Relaxed structures: Pb5S3Se2

In Pb5S3Se2, every Pb atom was replaced by Ge or Sn. Each began in the structure of Pb5S3Se2, and the atoms and the lattice relaxed within its symmetry.

Pb5S3Se2 (C2/m), relaxed in r2SCAN+rVV10 (VASP):
{"group": "C2/m", "cell": {"a": 14.09, "b": 4.25, "c": 10.421, "beta": 119.49}, "sites": [["Pb", "2c", 0, 0, 0.5], ["Pb", "4i", 0.0937, 0.5, 0.898], ["Pb", "4i", 0.197, 0, 0.3041], ["S", "2a", 0, 0, 0], ["S", "4i", 0.101, 0.5, 0.4052], ["Se", "4i", 0.2024, 0, 0.8022]]}

Ge5S3Se2 (C2/m), unstable to distortion according to a learned potential, relaxed in PBEsol (our DFT code):
{"group": "C2/m", "cell": {"a": 12.713, "b": 3.839, "c": 9.416, "beta": 119.47}, "sites": [["Ge", "2c", 0, 0, 0.5], ["Ge", "4i", 0.0931, 0.5, 0.8992], ["Ge", "4i", 0.1981, 0, 0.306], ["S", "2a", 0, 0, 0], ["S", "4i", 0.1011, 0.5, 0.4057], ["Se", "4i", 0.2022, 0, 0.8021]]}

Sn5S3Se2 (C2/m), relaxed in PBEsol (our DFT code):
{"group": "C2/m", "cell": {"a": 13.625, "b": 4.121, "c": 10.095, "beta": 119.42}, "sites": [["S", "2a", 0, 0, 0], ["S", "4i", 0.1013, 0.5, 0.4067], ["Se", "4i", 0.2027, 0, 0.8027], ["Sn", "2c", 0, 0, 0.5], ["Sn", "4i", 0.0932, 0.5, 0.8984], ["Sn", "4i", 0.197, 0, 0.3049]]}

Sn5S3Se2 (C2/m), relaxed in r2SCAN+rVV10 (VASP):
{"group": "C2/m", "cell": {"a": 13.695, "b": 4.143, "c": 10.157, "beta": 119.43}, "sites": [["S", "2a", 0, 0, 0], ["S", "4i", 0.1019, 0.5, 0.4076], ["Se", "4i", 0.2027, 0, 0.8028], ["Sn", "2c", 0, 0, 0.5], ["Sn", "4i", 0.0937, 0.5, 0.8995], ["Sn", "4i", 0.1977, 0, 0.3056]]}

Sn5S3Se2 (C2/m), held on the lattice of Pb5S3Se2, relaxed in r2SCAN (our DFT code):
{"group": "C2/m", "cell": {"a": 14.193, "b": 4.28, "c": 10.498, "beta": 119.49}, "sites": [["S", "2a", 0, 0, 0], ["S", "4i", 0.107, 0.5, 0.418], ["Se", "4i", 0.2039, 0, 0.8044], ["Sn", "2c", 0, 0, 0.5], ["Sn", "4i", 0.0976, 0.5, 0.9138], ["Sn", "4i", 0.2044, 0, 0.3146]]}

Sn5S3Se2 (C2/m), held on the lattice of Pb5S3Se2, relaxed in PBEsol (our DFT code):
{"group": "C2/m", "cell": {"a": 14.023, "b": 4.229, "c": 10.368, "beta": 119.48}, "sites": [["S", "2a", 0, 0, 0], ["S", "4i", 0.1025, 0.5, 0.4078], ["Se", "4i", 0.2023, 0, 0.8026], ["Sn", "2c", 0, 0, 0.5], ["Sn", "4i", 0.0942, 0.5, 0.902], ["Sn", "4i", 0.1995, 0, 0.3077]]}
